YGa2N3 (C2/c)

YGa2N3 was derived from YSc2N3 (C2/c; itself made from ScN by substitution) by replacing Sc by Ga.

The geometry is from r2SCAN (VASP, 520 eV cutoff) under symmetry constraints. Single-point runs followed with the hybrid HSEsol (VASP). Values from PBEsol (VASP) and the machine-learned potential PET-OMat-S follow a separate relaxation.

Computing times, on virtual CPUs of a shared Intel Xeon server
Method | k-points | One run
r2SCAN (VASP) | 5×5×5 | 4.1 min on 2 CPUs
PBEsol (VASP) | 5×5×5 | 2.3 min on 2 CPUs
mBJ (VASP) | 5×5×5 | 4.4 min on 2 CPUs
HSEsol (VASP) | 3×3×3 | 4.6 min on 16 CPUs
PET-OMat-S | n/a | under 1 s on 1 CPU
One run is the wall time to compute the 12-atom cell from scratch, at fixed geometry with those k-points, plus any analysis of its bands, orbitals and charges, which differs between methods.

A machine-learned potential finds that this structure, once disturbed, distorts and gains at least 250 meV per atom.

{"space_group": "C2/c (No. 15)", "abc_angstrom": [5.356, 9.837, 5.402], "angles": [90, 106.01, 90], "sites": [["N", "4d", 0.25, 0.75, 0], ["N", "8f", 0.2265, 0.0961, 0.0148], ["Ga", "4e", 0, 0.2393, 0.75], ["Ga", "4e", 0, 0.1004, 0.25], ["Y", "4e", 0, 0.4165, 0.25]]}

Y has 6 N at 2.30 to 2.42 Å; Ga has 6 N at 1.98 to 2.51 Å.

At 0 K, PET-OMat-S finds it unstable against strain.

Property | r2SCAN | HSEsol | PBEsol | PET-OMat-S
Band gap (eV) | 2.12 | 2.73 | 1.70 | n/a
Formation energy (eV/atom) | −0.720 | n/a | −0.676 | −0.554
Volume per atom (Å³) | 11.40 | n/a | 11.26 | 11.67
Harmonic-mean electron mass (m_e) | 0.188 | n/a | 0.176 | n/a
Harmonic-mean hole mass (m_e) | 0.48 | n/a | n/a | n/a

In r2SCAN the gap is direct; the valence edge is mainly N p; the conduction edge is mainly Ga s and N s.